Monoclinic KZrPO5 from first principles

This crystal was modelled from AgZrPO5 (C2/c) by replacing Ag by K.

We optimised the atoms and lattice with plane-wave r2SCAN in our DFT code, keeping the symmetry. We then ran the hybrid HSE06 (VASP) on the result. For comparison we relaxed it with PBEsol (our DFT code) and the machine-learned potential SevenNet-l3i5.

Computing times, on virtual CPUs of a shared AMD EPYC server
Method | k-points | One run
r2SCAN (our DFT code) | 5×5×4 | 69 s on 1 CPU
PBEsol (our DFT code) | 5×5×4 | 43 s on 1 CPU
r2SCAN+D3(BJ) (our DFT code) | 5×5×4 | 64 s on 2 CPUs
RS-DDH (our DFT code) | 3×3×2 | 54 s on 1 CPU
HSE06 (VASP) | 3×3×2 | not given
HSE06+BSE (VASP) | 4×4×3 | not given
SevenNet-l3i5 | n/a | under 1 s on 1 CPU
One run is the wall time to compute the 16-atom cell from scratch, at fixed geometry with those k-points, plus any analysis of its bands, orbitals and charges, which differs between methods. One run of RS-DDH (our DFT code) leaves out the run for its permittivity. Semilocal runs correct the energies, forces and stresses of HSE06 (VASP) for a coarse k-mesh, and a single run's time leaves them out. The time of a method with +BSE in its name includes its semilocal bands and screening, but not the run whose gap it borrows.

The formation energy's elemental references include orthorhombic P. The HSE06 k-mesh is coarse, which can put its gap about 0.05 eV off.

The crystal is monoclinic, C2/c (No. 15), with a = 7.025 Å, b = 9.203 Å, c = 7.554 Å, β = 115.9°. Its sites are O 4e (0, 0.066, 3/4), 8f (0.080, 0.216, 0.129), 8f (0.180, 0.413, 0.389); P 4e (0, 0.313, 1/4); Zr 4a (0, 0, 0); K 4e (0, 0.666, 1/4). K has 7 O at 2.47 to 2.88 Å; Zr has 6 O at 1.98 to 2.18 Å; P has 4 O at 1.55 Å.

At 0 K, r2SCAN finds no imaginary vibration at the zone centre, though PBEsol finds it unstable against strain.

Property | Method and value
Band gap (eV) | r2SCAN gives 4.40, HSE06 gives 5.61, PBEsol gives 3.85
Formation energy (eV/atom) | r2SCAN gives −2.932, PBEsol gives −2.765, SevenNet-l3i5 gives −2.674
Volume per atom (Å³) | r2SCAN gives 13.73, PBEsol gives 13.68, SevenNet-l3i5 gives 14.27
Mean static permittivity | r2SCAN gives 22.5
Harmonic-mean electron mass (m_e) | r2SCAN gives 1.463, PBEsol gives 1.338
Mean electronic permittivity | r2SCAN gives 3.23, PBEsol gives 3.48
Highest TO phonon at Γ (cm⁻¹) | r2SCAN gives 1062, PBEsol gives 1042, SevenNet-l3i5 gives 1014

In r2SCAN the gap is nearly direct; the valence edge is mainly O p; the conduction edge is mainly Zr d. Excitons were added by the Bethe-Salpeter equation (HSE06+BSE, in VASP), on r2SCAN bands moved rigidly to the gap of HSE06. In tests, such excitons' binding energies lay 10 to 90% above those of published calculations. The ions are held still. In a polar crystal their screening weakens the real binding, at times severalfold if it is well under 1 eV. The equation's k-mesh and limited bands can put its refractive index 5% off, or 10% near the absorption edge. HSE06's gap is often 1 to 3 eV too narrow in a wide-gap crystal, and about 1 eV in a thin film, which puts the excitons too low by as much, and an index up to 15% too high. In HSE06+BSE, the lowest direct exciton's binding energy is 1.56 eV, the lowest bright exciton's energy is 4.53 eV and the mean refractive index at 589 nm is 1.88. The binding energy counts from the smallest direct gap, and that exciton is dark or weak.